Relaxed structures: HfMoC

In HfMoC, every C atom was replaced by N or Si. Each began in the structure of HfMoC, and the atoms and the lattice relaxed within its symmetry.

HfMoC (P3m1), relaxed in PBEsol (GPAW):
{"group": "P3m1", "cell": {"a": 3.109, "c": 4.962}, "sites": [["C", "1a", 0, 0, 0.0132], ["Hf", "1c", "2/3", "1/3", 0.7417], ["Mo", "1b", "1/3", "2/3", 0.2451]]}

HfMoN (P3m1), held on the lattice of HfMoC, relaxed in PBEsol (GPAW):
{"group": "P3m1", "cell": {"a": 3.109, "c": 4.962}, "sites": [["Hf", "1c", "2/3", "1/3", 0.7483], ["Mo", "1b", "1/3", "2/3", 0.2413], ["N", "1a", 0, 0, 0.0105]]}
